Relaxed structures: Ta6O

Biaxial strain was applied to Ta6O in the (001) plane. Positive strain is tensile. The atoms and the rest of the lattice relaxed, so that the only stress is the imposed one.

Ta6O (C2/m), relaxed in r2SCAN (our DFT code):
{"group": "C2/m", "cell": {"a": 4.877, "b": 9.642, "c": 4.869, "beta": 95.74}, "sites": [["O", "2a", 0, 0, 0], ["Ta", "4i", 0.2133, 0.5, 0.282], ["Ta", "8j", 0.24, 0.1671, 0.2447]]}

Ta6O (C2/m), relaxed in BEEF-vdW (VASP):
{"group": "C2/m", "cell": {"a": 4.905, "b": 9.712, "c": 4.899, "beta": 95.77}, "sites": [["O", "2a", 0, 0, 0], ["Ta", "4i", 0.2125, 0.5, 0.282], ["Ta", "8j", 0.24, 0.1679, 0.2461]]}

Ta6O (C2/m), relaxed in r2SCAN+SOC (our DFT code):
{"group": "C2/m", "cell": {"a": 4.878, "b": 9.634, "c": 4.87, "beta": 95.76}, "sites": [["O", "2a", 0, 0, 0], ["Ta", "4i", 0.2134, 0.5, 0.2815], ["Ta", "8j", 0.2395, 0.1671, 0.2446]]}

Ta6O (C2/m), relaxed in HSE06 (our DFT code):
{"group": "C2/m", "cell": {"a": 4.875, "b": 9.635, "c": 4.864, "beta": 95.57}, "sites": [["O", "2a", 0, 0, 0], ["Ta", "4i", 0.2137, 0.5, 0.2813], ["Ta", "8j", 0.2396, 0.167, 0.2441]]}

Ta6O (C2/m), relaxed in HSE12s+SOC (our DFT code):
{"group": "C2/m", "cell": {"a": 4.877, "b": 9.615, "c": 4.865, "beta": 95.58}, "sites": [["O", "2a", 0, 0, 0], ["Ta", "4i", 0.2144, 0.5, 0.2803], ["Ta", "8j", 0.2388, 0.1667, 0.2436]]}

Ta6O (C2/m), -2.4% biaxial strain in the (001) plane, relaxed in r2SCAN (our DFT code):
{"group": "C2/m", "cell": {"a": 4.76, "b": 9.411, "c": 4.987, "beta": 95.65}, "sites": [["O", "2a", 0, 0, 0], ["Ta", "4i", 0.2147, 0.5, 0.2835], ["Ta", "8j", 0.2383, 0.1676, 0.2449]]}

Ta6O (C2/m), -2.4% biaxial strain in the (001) plane, relaxed in PBEsol (our DFT code):
{"group": "C2/m", "cell": {"a": 4.732, "b": 9.357, "c": 4.963, "beta": 95.92}, "sites": [["O", "2a", 0, 0, 0], ["Ta", "4i", 0.2143, 0.5, 0.2833], ["Ta", "8j", 0.2381, 0.1678, 0.2451]]}

Ta6O (C2/m), -2.4% biaxial strain in the (001) plane, relaxed in HSE06 (our DFT code):
{"group": "C2/m", "cell": {"a": 4.758, "b": 9.404, "c": 4.977, "beta": 95.39}, "sites": [["O", "2a", 0, 0, 0], ["Ta", "4i", 0.2151, 0.5, 0.283], ["Ta", "8j", 0.2377, 0.1674, 0.2442]]}

Ta6O (C2/m), -2.4% biaxial strain in the (001) plane, relaxed in HSE12s+SOC (our DFT code):
{"group": "C2/m", "cell": {"a": 4.76, "b": 9.384, "c": 4.975, "beta": 95.46}, "sites": [["O", "2a", 0, 0, 0], ["Ta", "4i", 0.2159, 0.5, 0.2821], ["Ta", "8j", 0.2369, 0.1671, 0.2439]]}

Ta6O (C2/m), -1.2% biaxial strain in the (001) plane, relaxed in r2SCAN (our DFT code):
{"group": "C2/m", "cell": {"a": 4.819, "b": 9.527, "c": 4.929, "beta": 95.69}, "sites": [["O", "2a", 0, 0, 0], ["Ta", "4i", 0.214, 0.5, 0.2827], ["Ta", "8j", 0.2391, 0.1674, 0.2448]]}

Ta6O (C2/m), -1.2% biaxial strain in the (001) plane, relaxed in PBEsol (our DFT code):
{"group": "C2/m", "cell": {"a": 4.79, "b": 9.472, "c": 4.902, "beta": 95.99}, "sites": [["O", "2a", 0, 0, 0], ["Ta", "4i", 0.2138, 0.5, 0.2827], ["Ta", "8j", 0.2389, 0.1675, 0.2451]]}

Ta6O (C2/m), -1.2% biaxial strain in the (001) plane, relaxed in HSE06 (our DFT code):
{"group": "C2/m", "cell": {"a": 4.817, "b": 9.519, "c": 4.921, "beta": 95.44}, "sites": [["O", "2a", 0, 0, 0], ["Ta", "4i", 0.2144, 0.5, 0.2821], ["Ta", "8j", 0.2387, 0.1672, 0.2441]]}

Ta6O (C2/m), -1.2% biaxial strain in the (001) plane, relaxed in HSE12s+SOC (our DFT code):
{"group": "C2/m", "cell": {"a": 4.818, "b": 9.5, "c": 4.92, "beta": 95.49}, "sites": [["O", "2a", 0, 0, 0], ["Ta", "4i", 0.2151, 0.5, 0.2812], ["Ta", "8j", 0.2379, 0.1669, 0.2438]]}

Ta6O (C2/m), +1.2% biaxial strain in the (001) plane, relaxed in r2SCAN (our DFT code):
{"group": "C2/m", "cell": {"a": 4.936, "b": 9.758, "c": 4.811, "beta": 95.8}, "sites": [["O", "2a", 0, 0, 0], ["Ta", "4i", 0.2127, 0.5, 0.2812], ["Ta", "8j", 0.2408, 0.1669, 0.2445]]}

Ta6O (C2/m), +1.2% biaxial strain in the (001) plane, relaxed in PBEsol (our DFT code):
{"group": "C2/m", "cell": {"a": 4.907, "b": 9.702, "c": 4.785, "beta": 96.08}, "sites": [["O", "2a", 0, 0, 0], ["Ta", "4i", 0.2126, 0.5, 0.2813], ["Ta", "8j", 0.2405, 0.1671, 0.2449]]}

Ta6O (C2/m), +1.2% biaxial strain in the (001) plane, relaxed in HSE06 (our DFT code):
{"group": "C2/m", "cell": {"a": 4.934, "b": 9.751, "c": 4.807, "beta": 95.77}, "sites": [["O", "2a", 0, 0, 0], ["Ta", "4i", 0.2134, 0.5, 0.2804], ["Ta", "8j", 0.2404, 0.1667, 0.2439]]}

Ta6O (C2/m), +1.2% biaxial strain in the (001) plane, relaxed in HSE12s+SOC (our DFT code):
{"group": "C2/m", "cell": {"a": 4.935, "b": 9.731, "c": 4.81, "beta": 95.71}, "sites": [["O", "2a", 0, 0, 0], ["Ta", "4i", 0.2139, 0.5, 0.2793], ["Ta", "8j", 0.2396, 0.1664, 0.2434]]}

Ta6O (C2/m), +2.4% biaxial strain in the (001) plane, relaxed in r2SCAN (our DFT code):
{"group": "C2/m", "cell": {"a": 4.994, "b": 9.874, "c": 4.756, "beta": 95.84}, "sites": [["O", "2a", 0, 0, 0], ["Ta", "4i", 0.212, 0.5, 0.2802], ["Ta", "8j", 0.2415, 0.1667, 0.2444]]}

Ta6O (C2/m), +2.4% biaxial strain in the (001) plane, relaxed in PBEsol (our DFT code):
{"group": "C2/m", "cell": {"a": 4.965, "b": 9.817, "c": 4.732, "beta": 96.08}, "sites": [["O", "2a", 0, 0, 0], ["Ta", "4i", 0.212, 0.5, 0.2804], ["Ta", "8j", 0.2412, 0.1669, 0.2448]]}

Ta6O (C2/m), +2.4% biaxial strain in the (001) plane, relaxed in BEEF-vdW (VASP):
{"group": "C2/m", "cell": {"a": 5.022, "b": 9.945, "c": 4.79, "beta": 95.84}, "sites": [["O", "2a", 0, 0, 0], ["Ta", "4i", 0.211, 0.5, 0.2801], ["Ta", "8j", 0.2417, 0.1675, 0.246]]}

Ta6O (C2/m), +2.4% biaxial strain in the (001) plane, relaxed in r2SCAN+SOC (our DFT code):
{"group": "C2/m", "cell": {"a": 4.995, "b": 9.865, "c": 4.758, "beta": 95.84}, "sites": [["O", "2a", 0, 0, 0], ["Ta", "4i", 0.212, 0.5, 0.2796], ["Ta", "8j", 0.241, 0.1667, 0.2444]]}

Ta6O (C2/m), +2.4% biaxial strain in the (001) plane, relaxed in HSE06 (our DFT code):
{"group": "C2/m", "cell": {"a": 4.992, "b": 9.866, "c": 4.754, "beta": 95.8}, "sites": [["O", "2a", 0, 0, 0], ["Ta", "4i", 0.2128, 0.5, 0.2794], ["Ta", "8j", 0.2411, 0.1665, 0.2437]]}

Ta6O (C2/m), +2.4% biaxial strain in the (001) plane, relaxed in HSE12s+SOC (our DFT code):
{"group": "C2/m", "cell": {"a": 4.994, "b": 9.846, "c": 4.758, "beta": 95.73}, "sites": [["O", "2a", 0, 0, 0], ["Ta", "4i", 0.2132, 0.5, 0.2783], ["Ta", "8j", 0.2402, 0.1662, 0.2432]]}

Ta6O (C2/m), +2.4% biaxial strain in the (001) plane, other dimensions held, relaxed in r2SCAN (our DFT code):
{"group": "C2/m", "cell": {"a": 4.994, "b": 9.874, "c": 4.87, "beta": 95.89}, "sites": [["O", "2a", 0, 0, 0], ["Ta", "4i", 0.2134, 0.5, 0.2804], ["Ta", "8j", 0.2413, 0.1666, 0.2447]]}

Ta6O (C2/m), +2.4% biaxial strain in the (001) plane, other dimensions held, relaxed in PBEsol (our DFT code):
{"group": "C2/m", "cell": {"a": 4.965, "b": 9.817, "c": 4.844, "beta": 96.18}, "sites": [["O", "2a", 0, 0, 0], ["Ta", "4i", 0.2134, 0.5, 0.2805], ["Ta", "8j", 0.2409, 0.1668, 0.2452]]}

Ta6O (C2/m), +2.4% biaxial strain in the (001) plane, other dimensions held, relaxed in HSE06 (our DFT code):
{"group": "C2/m", "cell": {"a": 4.992, "b": 9.866, "c": 4.865, "beta": 95.71}, "sites": [["O", "2a", 0, 0, 0], ["Ta", "4i", 0.214, 0.5, 0.2797], ["Ta", "8j", 0.2408, 0.1665, 0.244]]}

Ta6O (C2/m), +2.4% biaxial strain in the (001) plane, other dimensions held, relaxed in HSE12s+SOC (our DFT code):
{"group": "C2/m", "cell": {"a": 4.994, "b": 9.846, "c": 4.866, "beta": 95.72}, "sites": [["O", "2a", 0, 0, 0], ["Ta", "4i", 0.2147, 0.5, 0.2786], ["Ta", "8j", 0.24, 0.1662, 0.2434]]}
